Relaxed structures from a DFT study of P on N's site in Si2CN4 (Aea2)

They can include metastable forms and reference structures, such as a clean host or a free molecule. Learned potentials proposed many of the starting structures, and made any amorphous part.

A periodic cell (C12N47PSi24, charge +1, atomic moments summing to 0.5 μB), relaxed in r2SCAN:
84
Lattice="10.9346 0 0 5.4673 -6.963 -7.2743 5.4673 6.963 -7.2743" pbc="T T T"
C 16.425 0.003 -14.304
N 13.776 -1.217 -11.9
N 19.267 -1.165 -11.865
C 13.632 -0.023 -11.901
C 19.147 0.035 -11.88
N 19.06 1.241 -11.865
N 13.47 1.172 -11.847
Si 13.126 -4.168 -9.71
Si 7.658 -4.125 -9.711
Si 10.413 -2.804 -9.701
Si 15.826 -2.789 -9.74
Si 11.453 2.824 -9.704
Si 16.979 2.784 -9.729
Si 14.21 4.122 -9.715
Si 8.732 4.183 -9.686
N 16.024 -1.149 -9.472
C 16.378 0 -9.495
N 16.723 1.151 -9.454
N 10.729 -1.177 -9.398
C 10.918 0.012 -9.436
N 11.101 1.203 -9.408
N 11.628 -3.776 -8.953
N 17.101 -3.651 -8.959
N 8.907 -3.214 -8.957
N 7.526 3.19 -8.954
N 12.969 3.203 -8.958
N 15.712 3.679 -8.964
N 10.25 3.809 -8.956
N 14.362 -3.236 -8.939
Si 11.492 -4.144 -7.277
Si 5.977 -3.92 -7.289
Si 8.745 -2.859 -7.284
Si 14.158 -2.727 -7.301
Si 7.708 2.748 -7.298
Si 13.13 2.862 -7.28
Si 15.907 3.916 -7.295
Si 10.387 4.161 -7.278
N 13.653 -1.139 -7.16
P 15.528 -5.738 -7.1
C 8.232 -0.059 -7.073
C 13.613 0.063 -7.1
N 8.173 1.144 -7.091
N 5.622 5.558 -7.135
C 5.375 6.712 -7.123
N 11.196 -5.778 -7.002
N 8.289 -1.263 -6.997
N 13.563 1.261 -6.988
N 10.725 5.785 -6.991
N 7.499 -3.837 -6.537
N 13.001 -3.74 -6.523
N 10.249 -3.207 -6.53
N 15.713 -2.948 -6.523
N 6.167 2.994 -6.519
N 11.623 3.21 -6.536
N 8.875 3.758 -6.538
N 14.382 3.827 -6.538
Si 13.153 -4.104 -4.852
Si 10.398 -2.821 -4.861
Si 11.472 2.821 -4.867
Si 8.721 4.128 -4.871
Si 7.648 -4.169 -4.844
Si 4.935 -2.743 -4.807
Si 5.994 2.793 -4.814
Si 14.206 4.176 -4.849
N 10.76 -1.194 -4.606
C 10.936 -0.001 -4.638
N 11.112 1.193 -4.607
C 5.462 0.023 -4.463
N 5.392 -1.178 -4.413
N 5.531 1.224 -4.427
N 6.121 -3.805 -4.123
N 11.628 -3.784 -4.115
N 8.88 -3.194 -4.116
N 3.41 -3.112 -4.097
N 7.517 3.161 -4.108
N 12.992 3.186 -4.115
N 4.803 3.848 -4.122
N 10.239 3.78 -4.124
C 2.65 0.019 -2.156
C 8.219 -0.029 -2.231
N 7.976 1.15 -2.24
N 2.886 -1.161 -2.124
N 8.496 -1.199 -2.134
N 2.38 1.195 -2.112

A periodic cell (C12N47PSi24, charge +2), relaxed in HSE06:
84
Lattice="10.9346 0 0 5.4673 -6.963 -7.2743 5.4673 6.963 -7.2743" pbc="T T T"
C 16.392 0.012 -14.3
N 13.517 1.169 -11.952
N 13.722 -1.218 -11.862
N 19.298 -1.208 -11.867
C 13.631 -0.024 -11.92
C 19.15 -0.014 -11.875
N 19.007 1.178 -11.841
Si 13.176 -4.176 -9.683
Si 7.656 -4.005 -9.692
Si 10.468 -2.822 -9.708
Si 15.814 -2.649 -9.74
Si 11.469 2.803 -9.68
Si 16.974 2.874 -9.695
Si 14.187 4.13 -9.678
Si 8.781 4.162 -9.696
N 15.935 -0.998 -9.515
C 16.346 0.124 -9.46
N 10.724 -1.182 -9.434
C 10.896 0.005 -9.443
N 11.05 1.195 -9.402
N 16.741 1.249 -9.35
N 17.17 -3.406 -8.958
N 11.676 -3.769 -8.939
N 8.981 -3.291 -8.932
N 14.398 -3.208 -8.933
N 12.988 3.138 -8.932
N 7.517 3.331 -8.917
N 10.277 3.845 -8.94
N 15.719 3.783 -8.924
C 5.801 6.624 -7.403
Si 11.484 -4.15 -7.27
Si 6.054 -3.889 -7.315
Si 8.793 -2.813 -7.273
Si 14.183 -2.835 -7.265
Si 7.728 2.806 -7.28
Si 13.123 2.771 -7.259
C 8.265 -0.002 -7.16
N 8.179 1.193 -7.151
Si 15.865 3.925 -7.241
Si 10.429 4.165 -7.243
N 8.347 -1.199 -7.136
N 11.039 -5.759 -7.041
N 13.832 -1.217 -6.99
C 13.665 -0.03 -7.013
N 13.503 1.157 -6.976
N 10.788 5.785 -6.967
N 5.448 5.64 -6.904
N 7.537 -3.752 -6.513
N 13.001 -3.825 -6.512
N 10.284 -3.158 -6.511
N 15.697 -3.215 -6.483
N 6.192 3.061 -6.508
N 11.628 3.167 -6.505
N 14.362 3.734 -6.502
N 8.902 3.799 -6.519
Si 7.693 -4.156 -4.832
Si 13.152 -4.158 -4.834
Si 4.961 -2.833 -4.811
Si 10.417 -2.804 -4.836
Si 6.037 2.76 -4.808
Si 11.454 2.822 -4.832
Si 8.728 4.146 -4.848
Si 14.23 4.133 -4.832
N 5.357 -1.217 -4.59
N 10.753 -1.164 -4.578
C 5.489 -0.027 -4.572
C 10.897 0.024 -4.588
N 5.608 1.163 -4.495
N 11.046 1.216 -4.512
N 6.172 -3.817 -4.086
N 11.648 -3.757 -4.088
N 3.43 -3.158 -4.08
N 8.909 -3.193 -4.078
N 7.559 3.123 -4.09
N 13.015 3.125 -4.094
N 4.826 3.785 -4.111
N 10.268 3.854 -4.109
N 2.941 -1.027 -2.223
C 8.171 -0.028 -2.157
N 8.325 -1.217 -2.142
C 2.488 0.04 -2.084
N 8.037 1.162 -2.099
N 1.915 1.166 -1.865
P 11.186 1.078 -1.163

A periodic cell (C12N47PSi24, charge +1, net moment 1 μB), relaxed in HSE06:
84
Lattice="10.9346 0 0 5.4673 -6.963 -7.2743 5.4673 6.963 -7.2743" pbc="T T T"
C 16.42 0.013 -14.333
C 10.894 -0.234 -14.192
P 10.795 1.17 -13.271
N 13.327 1.204 -12.012
N 19.232 -1.205 -11.931
C 19.063 -0.019 -11.89
C 13.674 0.05 -11.926
N 13.973 -1.104 -11.825
N 18.917 1.169 -11.82
Si 7.696 -4.168 -9.673
Si 13.138 -4.149 -9.706
Si 15.879 -2.87 -9.684
Si 10.415 -2.787 -9.702
Si 16.946 2.733 -9.729
Si 11.424 2.86 -9.727
Si 8.69 4.141 -9.699
Si 14.191 4.123 -9.706
N 11.053 1.22 -9.572
C 16.468 -0.086 -9.465
C 10.925 0.029 -9.521
N 16.636 1.097 -9.495
N 16.312 -1.272 -9.38
N 10.799 -1.162 -9.434
N 11.625 -3.778 -8.957
N 8.895 -3.147 -8.956
N 12.932 3.208 -8.963
N 15.669 3.612 -8.972
N 17.083 -3.87 -8.921
N 14.364 -3.207 -8.941
N 7.493 3.156 -8.941
N 10.209 3.801 -8.948
Si 11.473 -4.145 -7.28
Si 14.159 -2.782 -7.29
Si 8.787 -2.749 -7.289
Si 7.694 2.842 -7.261
Si 13.092 2.816 -7.294
Si 15.834 3.934 -7.327
Si 10.404 4.173 -7.277
N 16.271 5.641 -7.317
Si 6.014 -3.979 -7.224
N 13.658 -1.191 -7.082
C 13.582 0.004 -7.099
N 13.497 1.199 -7.071
N 10.847 5.782 -7.052
N 11.061 -5.758 -7.012
N 8.481 -1.117 -7.043
C 8.281 0.061 -7.023
N 8.089 1.241 -6.946
N 13.004 -3.819 -6.532
N 7.53 -3.653 -6.524
N 10.276 -3.156 -6.527
N 15.705 -3 -6.53
N 6.166 3.169 -6.509
N 11.601 3.176 -6.52
N 14.345 3.752 -6.527
N 8.877 3.863 -6.524
Si 13.131 -4.162 -4.853
Si 7.662 -4.069 -4.864
Si 10.422 -2.819 -4.846
Si 4.889 -2.703 -4.828
Si 11.467 2.797 -4.844
Si 6.014 2.866 -4.822
Si 14.179 4.133 -4.844
Si 8.763 4.192 -4.837
C 10.95 -0.017 -4.597
N 11.122 1.168 -4.595
N 10.777 -1.202 -4.542
N 5.167 -1.088 -4.495
C 5.423 0.081 -4.54
N 5.67 1.25 -4.526
N 11.62 -3.81 -4.11
N 6.147 -3.67 -4.122
N 3.403 -3.183 -4.101
N 8.905 -3.193 -4.1
N 12.982 3.154 -4.079
N 7.519 3.26 -4.091
N 4.781 3.839 -4.112
N 10.254 3.763 -4.087
N 2.803 -1.205 -2.169
N 8.469 -1.191 -2.153
C 2.728 -0.01 -2.169
C 8.243 -0.012 -2.221
N 8.032 1.169 -2.236
N 2.647 1.187 -2.107

A periodic cell (C12N47PSi24), relaxed in HSE06:
84
Lattice="10.9346 0 0 5.4673 -6.963 -7.2743 5.4673 6.963 -7.2743" pbc="T T T"
C 16.398 0.023 -14.343
C 10.911 -0.267 -14.247
N 13.856 -1.153 -11.881
N 19.347 -1.175 -11.917
C 13.683 0.033 -11.882
C 19.056 -0.013 -11.864
N 18.756 1.144 -11.768
N 13.516 1.22 -11.828
Si 7.689 -4.155 -9.705
Si 13.16 -4.14 -9.699
Si 10.425 -2.802 -9.71
Si 15.886 -2.832 -9.702
Si 11.461 2.85 -9.715
Si 16.948 2.778 -9.73
Si 8.714 4.127 -9.708
Si 14.215 4.153 -9.703
N 10.747 -1.161 -9.462
C 10.933 0.024 -9.505
C 16.434 -0.031 -9.483
N 16.616 1.15 -9.477
N 11.116 1.209 -9.496
N 16.255 -1.213 -9.433
N 11.65 -3.754 -8.952
N 17.112 -3.788 -8.952
N 8.915 -3.192 -8.962
N 12.967 3.224 -8.957
N 15.7 3.673 -8.962
N 10.23 3.791 -8.951
N 14.38 -3.187 -8.942
N 7.508 3.157 -8.945
Si 5.977 -4.063 -7.26
Si 11.484 -4.128 -7.281
Si 8.747 -2.832 -7.289
Si 14.188 -2.766 -7.28
Si 7.72 2.767 -7.279
Si 13.137 2.849 -7.289
Si 15.924 3.951 -7.299
Si 10.401 4.168 -7.282
N 13.665 -1.169 -7.095
C 8.279 -0.021 -7.076
C 13.597 0.027 -7.092
N 8.245 1.178 -7.073
N 5.622 5.54 -7.135
N 11.089 -5.753 -7.043
N 8.322 -1.217 -7.028
N 13.514 1.223 -7.043
N 10.768 5.798 -7.047
P 15.791 -5.773 -6.492
N 7.528 -3.798 -6.54
N 13.005 -3.788 -6.522
N 10.263 -3.161 -6.533
N 15.742 -2.961 -6.54
N 6.175 2.984 -6.523
N 11.636 3.219 -6.526
N 8.886 3.803 -6.53
N 14.396 3.779 -6.536
Si 7.67 -4.122 -4.854
Si 10.406 -2.789 -4.859
Si 11.48 2.842 -4.855
Si 8.743 4.175 -4.855
Si 14.23 4.151 -4.858
Si 13.12 -4.169 -4.848
Si 4.921 -2.764 -4.832
Si 6.032 2.787 -4.82
N 10.774 -1.159 -4.622
C 10.947 0.027 -4.638
N 11.12 1.213 -4.606
C 5.441 0.018 -4.468
N 5.175 -1.148 -4.43
N 5.697 1.186 -4.434
N 11.618 -3.752 -4.107
N 6.169 -3.713 -4.104
N 3.426 -3.234 -4.102
N 8.888 -3.139 -4.112
N 7.536 3.207 -4.096
N 13.001 3.193 -4.106
N 4.812 3.793 -4.117
N 10.256 3.8 -4.106
N 2.839 -1.21 -2.215
C 2.709 -0.019 -2.22
C 8.259 0.007 -2.187
N 2.572 1.173 -2.176
N 8.022 1.18 -2.22
N 8.496 -1.169 -2.112

A periodic cell (C12N47PSi24, charge -1, net moment 1 μB), relaxed in HSE06:
84
Lattice="10.9346 0 0 5.4673 -6.963 -7.2743 5.4673 6.963 -7.2743" pbc="T T T"
C 16.384 0.023 -14.337
N 13.86 -1.152 -11.856
N 19.362 -1.166 -11.879
C 13.675 0.033 -11.869
C 19.062 -0.006 -11.854
N 18.73 1.143 -11.762
N 13.513 1.221 -11.809
Si 7.677 -4.147 -9.698
Si 13.147 -4.139 -9.69
Si 10.41 -2.806 -9.702
Si 15.885 -2.841 -9.685
Si 16.921 2.792 -9.708
Si 11.449 2.851 -9.704
Si 8.696 4.13 -9.697
Si 14.205 4.148 -9.69
N 10.744 -1.163 -9.467
C 10.925 0.023 -9.501
C 16.419 -0.029 -9.483
N 11.105 1.208 -9.477
N 16.59 1.154 -9.48
N 16.249 -1.213 -9.435
N 11.637 -3.752 -8.939
N 17.108 -3.79 -8.939
N 8.902 -3.182 -8.949
N 14.367 -3.184 -8.935
N 7.496 3.151 -8.941
N 12.951 3.222 -8.945
N 15.677 3.681 -8.945
N 10.216 3.79 -8.94
Si 11.469 -4.123 -7.268
Si 8.722 -2.828 -7.275
Si 14.184 -2.776 -7.267
Si 7.684 2.787 -7.266
Si 13.143 2.86 -7.275
Si 15.952 4.069 -7.282
Si 10.387 4.163 -7.271
Si 5.935 -4.141 -7.233
N 5.814 5.52 -7.239
C 5.881 6.753 -7.21
N 13.657 -1.17 -7.098
C 8.266 -0.007 -7.068
C 13.59 0.028 -7.088
N 8.22 1.191 -7.063
N 11.074 -5.752 -7.038
N 8.325 -1.203 -7.024
N 13.507 1.224 -7.033
N 10.755 5.798 -7.04
P 15.845 -5.907 -6.592
N 7.508 -3.789 -6.531
N 12.983 -3.778 -6.51
N 10.245 -3.159 -6.524
N 15.727 -2.966 -6.532
N 6.144 2.978 -6.513
N 11.626 3.217 -6.521
N 8.874 3.803 -6.517
N 14.388 3.797 -6.531
Si 7.653 -4.125 -4.854
Si 14.224 4.16 -4.86
Si 13.11 -4.172 -4.84
Si 4.906 -2.782 -4.833
Si 10.389 -2.793 -4.847
Si 6.014 2.781 -4.821
Si 11.472 2.848 -4.848
Si 8.728 4.175 -4.843
N 10.75 -1.156 -4.619
C 10.938 0.027 -4.633
N 11.125 1.211 -4.605
C 5.434 0.006 -4.464
N 5.164 -1.159 -4.431
N 5.699 1.174 -4.425
N 6.158 -3.717 -4.091
N 11.607 -3.749 -4.094
N 3.412 -3.235 -4.089
N 8.873 -3.143 -4.103
N 7.519 3.208 -4.087
N 12.986 3.211 -4.101
N 4.794 3.777 -4.102
N 10.242 3.794 -4.095
N 2.846 -1.202 -2.215
C 2.718 -0.01 -2.229
C 8.234 0.007 -2.184
N 2.621 1.187 -2.232
N 7.995 1.18 -2.217
N 8.455 -1.171 -2.125

A periodic cell (C12N47PSi24, charge -2), relaxed in HSE06:
84
Lattice="10.9346 0 0 5.4673 -6.963 -7.2743 5.4673 6.963 -7.2743" pbc="T T T"
C 16.394 0.025 -14.274
N 13.742 -1.202 -11.889
C 13.626 -0.007 -11.89
C 19.155 0.034 -11.887
N 19.005 1.225 -11.866
N 19.282 -1.162 -11.845
N 13.526 1.189 -11.826
Si 13.124 -4.202 -9.684
Si 10.402 -2.814 -9.686
Si 15.822 -2.786 -9.697
Si 16.982 2.753 -9.712
Si 11.402 2.863 -9.671
Si 14.213 4.083 -9.691
Si 7.643 -4.22 -9.642
Si 8.64 4.333 -9.63
N 15.857 -1.108 -9.488
C 16.345 -0.015 -9.533
N 16.825 1.078 -9.541
N 10.761 -1.167 -9.428
C 10.897 0.027 -9.442
N 11.035 1.22 -9.398
N 7.545 3.12 -8.961
N 15.645 3.511 -8.954
N 11.628 -3.775 -8.931
N 17.124 -3.545 -8.945
N 14.343 -3.256 -8.931
N 8.911 -3.219 -8.945
N 12.93 3.215 -8.935
N 10.212 3.868 -8.934
N 6.047 5.374 -7.676
Si 5.986 -4.158 -7.321
Si 11.467 -4.123 -7.253
Si 8.723 -2.836 -7.282
Si 14.2 -2.812 -7.27
Si 7.686 2.797 -7.282
Si 13.17 2.873 -7.262
Si 16 4.087 -7.348
Si 10.393 4.178 -7.259
N 8.364 -1.197 -7.063
N 13.796 -1.161 -7.09
C 8.256 -0.004 -7.062
C 13.671 0.032 -7.077
P 5.297 -6.166 -7.007
N 11.114 -5.755 -6.994
N 8.16 1.189 -7.007
N 13.539 1.228 -7.027
N 10.751 5.804 -6.936
N 7.5 -3.748 -6.507
N 12.971 -3.742 -6.497
N 10.24 -3.168 -6.511
N 15.7 -3.138 -6.505
N 6.157 3.024 -6.499
N 11.646 3.227 -6.509
N 8.888 3.776 -6.511
N 14.418 3.85 -6.54
Si 7.629 -4.153 -4.853
Si 13.158 -4.097 -4.819
Si 4.914 -2.796 -4.83
Si 10.387 -2.811 -4.834
Si 5.988 2.787 -4.819
Si 11.488 2.842 -4.833
Si 8.711 4.138 -4.846
Si 14.216 4.168 -4.847
N 5.383 -1.182 -4.602
N 10.742 -1.17 -4.599
C 10.922 0.017 -4.623
N 11.084 1.205 -4.62
C 5.458 0.009 -4.532
N 5.556 1.202 -4.426
N 6.125 -3.78 -4.076
N 11.617 -3.775 -4.1
N 8.864 -3.183 -4.104
N 3.393 -3.084 -4.06
N 7.517 3.145 -4.084
N 13.012 3.16 -4.09
N 4.804 3.826 -4.098
N 10.238 3.801 -4.102
C 8.249 -0.054 -2.166
N 7.927 1.102 -2.204
N 8.548 -1.217 -2.11
N 2.78 -1.071 -2.057
N 2.299 1.186 -1.904
C 2.085 -0.062 -1.591
C 0.884 -0.36 -0.589

A periodic cell (C12N47PSi24, charge -3, net moment 1 μB), relaxed in HSE06:
84
Lattice="10.9346 0 0 5.4673 -6.963 -7.2743 5.4673 6.963 -7.2743" pbc="T T T"
C 16.39 0.019 -14.281
N 13.753 -1.2 -11.883
C 13.628 -0.006 -11.902
C 19.157 0.031 -11.887
N 18.99 1.219 -11.863
N 19.291 -1.164 -11.84
N 13.53 1.19 -11.842
Si 13.125 -4.198 -9.688
Si 10.4 -2.82 -9.694
Si 15.823 -2.776 -9.698
Si 16.981 2.768 -9.709
Si 11.408 2.865 -9.673
Si 14.222 4.083 -9.689
Si 7.636 -4.241 -9.632
N 16.804 1.089 -9.551
Si 8.624 4.359 -9.626
N 15.822 -1.091 -9.509
C 10.917 0.021 -9.459
C 16.32 -0.001 -9.547
N 10.784 -1.173 -9.448
N 11.055 1.214 -9.409
N 8.911 -3.202 -8.956
N 7.547 3.108 -8.966
N 15.658 3.54 -8.952
N 11.628 -3.777 -8.933
N 17.134 -3.5 -8.943
N 14.338 -3.246 -8.937
N 12.937 3.213 -8.935
N 10.211 3.855 -8.939
N 6.115 5.368 -7.481
Si 5.98 -4.176 -7.334
Si 11.467 -4.128 -7.256
Si 8.723 -2.835 -7.293
Si 14.203 -2.818 -7.271
Si 7.67 2.801 -7.285
Si 13.175 2.88 -7.259
Si 16.038 4.119 -7.328
Si 10.382 4.171 -7.267
N 8.394 -1.189 -7.066
N 13.779 -1.165 -7.095
C 8.285 0.003 -7.073
C 13.661 0.029 -7.081
P 16.21 -6.152 -7.036
N 11.117 -5.761 -6.997
N 8.196 1.196 -7.026
N 13.533 1.225 -7.031
N 10.75 5.798 -6.942
N 7.496 -3.727 -6.511
N 12.97 -3.746 -6.499
N 10.241 -3.175 -6.515
N 15.701 -3.126 -6.508
N 6.132 2.938 -6.509
N 11.643 3.227 -6.513
N 8.884 3.767 -6.509
N 14.421 3.848 -6.541
Si 7.623 -4.152 -4.868
Si 8.708 4.139 -4.85
Si 14.218 4.162 -4.852
Si 13.161 -4.098 -4.818
Si 4.911 -2.804 -4.833
Si 10.384 -2.814 -4.838
Si 5.986 2.768 -4.825
Si 11.491 2.845 -4.833
N 5.385 -1.189 -4.595
N 10.733 -1.169 -4.612
C 10.918 0.018 -4.628
N 11.079 1.206 -4.63
C 5.459 0.001 -4.504
N 5.562 1.191 -4.376
N 6.13 -3.775 -4.075
N 11.618 -3.772 -4.104
N 8.865 -3.19 -4.105
N 3.397 -3.093 -4.061
N 7.513 3.146 -4.089
N 13.011 3.163 -4.095
N 4.806 3.813 -4.104
N 10.236 3.802 -4.103
C 8.244 -0.05 -2.177
N 7.925 1.106 -2.217
N 8.528 -1.216 -2.128
N 2.753 -1.075 -2.054
N 2.288 1.2 -1.863
C 2.017 -0.073 -1.532
C 0.932 -0.346 -0.58

A periodic cell (C12N47PSi24, charge -4), relaxed in HSE06:
84
Lattice="10.9346 0 0 5.4673 -6.963 -7.2743 5.4673 6.963 -7.2743" pbc="T T T"
C 15.743 0.08 -13.748
C 20.747 -0.168 -13.398
C 14.522 0.121 -12.629
C 19.532 -0.204 -12.33
N 14.039 1.291 -12.313
N 14.093 -1.004 -12.108
N 19.194 -1.378 -11.884
N 18.942 0.891 -11.884
Si 7.679 -4.182 -9.669
Si 13.168 -4.087 -9.71
Si 10.448 -2.867 -9.709
Si 15.896 -2.783 -9.697
Si 11.518 2.849 -9.744
Si 16.959 2.847 -9.7
Si 8.781 4.099 -9.742
Si 14.248 4.176 -9.704
C 10.974 -0.008 -9.59
N 11.125 1.186 -9.575
N 10.822 -1.202 -9.545
N 16.246 -1.139 -9.455
C 16.383 0.052 -9.447
N 16.493 1.246 -9.344
N 8.935 -3.217 -8.953
N 7.547 3.184 -8.952
N 13.027 3.179 -8.961
N 10.293 3.804 -8.954
N 11.649 -3.833 -8.921
N 17.115 -3.743 -8.939
N 14.39 -3.156 -8.926
N 15.764 3.877 -8.921
Si 8.817 -2.782 -7.286
Si 13.08 2.755 -7.295
Si 7.67 2.854 -7.273
Si 10.406 4.279 -7.251
Si 11.436 -4.296 -7.21
Si 6.001 -4.025 -7.232
Si 14.183 -2.849 -7.236
N 13.149 1.067 -7.168
Si 15.798 4.189 -7.189
N 8.514 -1.12 -7.14
C 13.399 -0.1 -7.103
C 8.208 0.035 -7.118
N 7.894 1.187 -7.051
N 13.591 -1.275 -6.996
N 10.601 5.875 -6.954
N 10.849 -5.768 -6.841
N 15.796 5.774 -6.722
N 15.8 -2.817 -6.581
N 13.008 -3.895 -6.528
N 7.539 -3.634 -6.542
N 10.336 -3.073 -6.541
N 6.186 3.27 -6.514
N 11.632 3.257 -6.515
N 14.39 3.446 -6.495
N 8.928 3.696 -6.532
P 4.762 -5.46 -6.15
Si 13.296 -4.443 -4.888
Si 7.864 -4.208 -4.923
Si 11.456 2.82 -4.856
Si 6.083 2.852 -4.85
Si 14.197 4.026 -4.865
Si 8.805 4.322 -4.913
Si 10.535 -2.856 -4.845
Si 5.006 -2.82 -4.85
N 5.871 1.16 -4.663
N 10.975 1.18 -4.738
C 5.56 0 -4.568
C 10.958 -0.018 -4.647
N 10.928 -1.212 -4.513
N 5.254 -1.155 -4.428
N 11.736 -3.854 -4.106
N 6.324 -3.705 -4.113
N 3.506 -3.299 -4.113
N 8.997 -3.141 -4.09
N 12.996 2.998 -4.088
N 7.549 3.356 -4.087
N 4.781 3.646 -4.075
N 10.269 3.783 -4.076
N 2.897 -1.216 -2.287
C 8.228 0.034 -2.261
N 8.125 1.227 -2.331
N 8.333 -1.161 -2.188
C 2.71 -0.039 -2.172
N 2.501 1.139 -2.027

A periodic cell (C12N47PSi24, charge +2), relaxed in DD-RSH-CAM:
84
Lattice="10.9346 0 0 5.4673 -6.963 -7.2743 5.4673 6.963 -7.2743" pbc="T T T"
C 16.4 0.013 -14.324
N 13.474 1.175 -11.975
N 13.779 -1.188 -11.895
N 19.335 -1.195 -11.914
C 13.637 -0.006 -11.942
C 19.155 -0.013 -11.912
N 18.984 1.167 -11.88
Si 13.168 -4.168 -9.672
Si 7.653 -3.99 -9.673
Si 10.465 -2.813 -9.695
Si 15.808 -2.674 -9.729
Si 11.465 2.814 -9.675
Si 16.968 2.845 -9.689
Si 8.758 4.138 -9.679
Si 14.194 4.133 -9.671
N 10.72 -1.166 -9.466
N 15.96 -1.026 -9.533
C 10.91 0.011 -9.472
C 16.357 0.093 -9.49
N 11.088 1.19 -9.438
N 16.745 1.212 -9.401
N 11.674 -3.751 -8.92
N 17.161 -3.422 -8.938
N 8.975 -3.273 -8.918
N 14.399 -3.222 -8.913
N 12.967 3.187 -8.916
N 7.501 3.306 -8.898
N 15.701 3.717 -8.907
N 10.249 3.815 -8.924
P 16.678 -5.856 -8.404
C 5.796 6.595 -7.428
Si 11.488 -4.146 -7.257
Si 6.059 -3.861 -7.291
Si 8.804 -2.803 -7.259
Si 14.183 -2.821 -7.255
Si 7.722 2.797 -7.261
Si 13.107 2.78 -7.256
Si 15.861 3.883 -7.236
Si 10.418 4.167 -7.238
N 11.097 -5.772 -7.055
N 8.414 -1.182 -7.123
C 8.282 0.002 -7.145
C 13.648 -0.022 -7.051
N 8.152 1.184 -7.137
N 13.846 -1.196 -7.026
N 13.452 1.152 -7.025
N 5.44 5.603 -6.982
N 10.751 5.798 -7.01
N 12.995 -3.795 -6.495
N 7.532 -3.701 -6.49
N 10.275 -3.188 -6.487
N 15.696 -3.198 -6.469
N 6.194 3.062 -6.487
N 11.63 3.2 -6.485
N 14.367 3.7 -6.486
N 8.904 3.781 -6.502
Si 13.149 -4.159 -4.828
Si 7.686 -4.141 -4.821
Si 4.947 -2.816 -4.795
Si 10.419 -2.808 -4.82
Si 6.033 2.766 -4.793
Si 11.456 2.82 -4.823
Si 14.231 4.132 -4.827
Si 8.724 4.153 -4.839
N 5.298 -1.194 -4.574
N 10.742 -1.162 -4.598
C 5.477 -0.018 -4.565
C 10.917 0.015 -4.611
N 11.104 1.195 -4.551
N 5.642 1.159 -4.501
N 6.172 -3.777 -4.073
N 11.655 -3.749 -4.071
N 3.432 -3.184 -4.058
N 8.916 -3.208 -4.063
N 7.537 3.168 -4.068
N 13.002 3.162 -4.069
N 4.808 3.762 -4.087
N 10.249 3.814 -4.09
N 8.415 -1.193 -2.151
N 2.891 -1.043 -2.207
C 8.203 -0.019 -2.179
C 2.474 0.028 -2.07
N 8.012 1.157 -2.145
N 1.926 1.163 -1.846

A periodic cell (C12N47PSi24, charge +1, net moment 1 μB), relaxed in DD-RSH-CAM:
84
Lattice="10.9346 0 0 5.4673 -6.963 -7.2743 5.4673 6.963 -7.2743" pbc="T T T"
C 16.403 0.015 -14.353
C 10.902 -0.274 -14.211
N 19.328 -1.18 -11.961
N 13.404 1.211 -11.995
N 13.899 -1.124 -11.882
C 13.67 0.043 -11.945
C 19.082 -0.013 -11.919
N 18.856 1.155 -11.857
Si 7.685 -4.152 -9.673
Si 13.149 -4.149 -9.689
Si 10.423 -2.802 -9.698
Si 15.863 -2.832 -9.684
Si 11.436 2.844 -9.709
Si 16.946 2.763 -9.72
Si 8.7 4.144 -9.686
Si 14.191 4.137 -9.691
N 10.759 -1.161 -9.495
C 10.932 0.018 -9.533
C 16.44 -0.045 -9.491
N 16.659 1.123 -9.508
N 11.107 1.198 -9.539
N 16.225 -1.214 -9.428
N 11.647 -3.754 -8.934
N 17.099 -3.776 -8.912
N 8.919 -3.194 -8.94
N 14.373 -3.215 -8.916
N 7.482 3.195 -8.923
N 12.93 3.234 -8.942
N 15.663 3.615 -8.949
N 10.206 3.769 -8.932
Si 11.482 -4.145 -7.267
Si 8.799 -2.768 -7.283
Si 14.165 -2.772 -7.271
Si 7.697 2.816 -7.261
Si 13.078 2.821 -7.281
Si 15.834 3.882 -7.298
Si 10.387 4.173 -7.269
Si 6.03 -3.924 -7.228
N 16.277 5.584 -7.237
N 13.713 -1.169 -7.091
N 8.501 -1.132 -7.084
C 8.292 0.037 -7.077
C 13.57 0.012 -7.106
N 13.418 1.191 -7.083
N 10.749 5.802 -7.068
N 11.121 -5.772 -7.045
N 8.091 1.208 -7.027
N 12.998 -3.786 -6.513
N 7.535 -3.639 -6.499
N 10.271 -3.185 -6.505
N 15.701 -3.009 -6.504
N 6.174 3.122 -6.494
N 11.606 3.225 -6.499
N 14.349 3.711 -6.504
N 8.879 3.815 -6.506
P 5.292 -5.78 -6.092
Si 13.128 -4.156 -4.843
Si 7.675 -4.079 -4.843
Si 10.42 -2.798 -4.838
Si 4.902 -2.73 -4.805
Si 6.017 2.827 -4.806
Si 11.46 2.824 -4.834
Si 14.192 4.134 -4.835
Si 8.741 4.181 -4.833
N 10.752 -1.165 -4.601
C 10.942 0.011 -4.631
N 11.133 1.187 -4.615
N 5.193 -1.116 -4.485
C 5.446 0.046 -4.529
N 5.695 1.206 -4.519
N 11.634 -3.759 -4.089
N 6.158 -3.694 -4.101
N 3.419 -3.214 -4.077
N 8.91 -3.18 -4.082
N 7.512 3.246 -4.072
N 12.965 3.203 -4.065
N 4.774 3.783 -4.094
N 10.234 3.767 -4.075
N 2.864 -1.185 -2.193
C 2.707 -0.005 -2.198
C 8.25 -0.004 -2.208
N 8.029 1.167 -2.22
N 8.488 -1.174 -2.146
N 2.536 1.176 -2.149
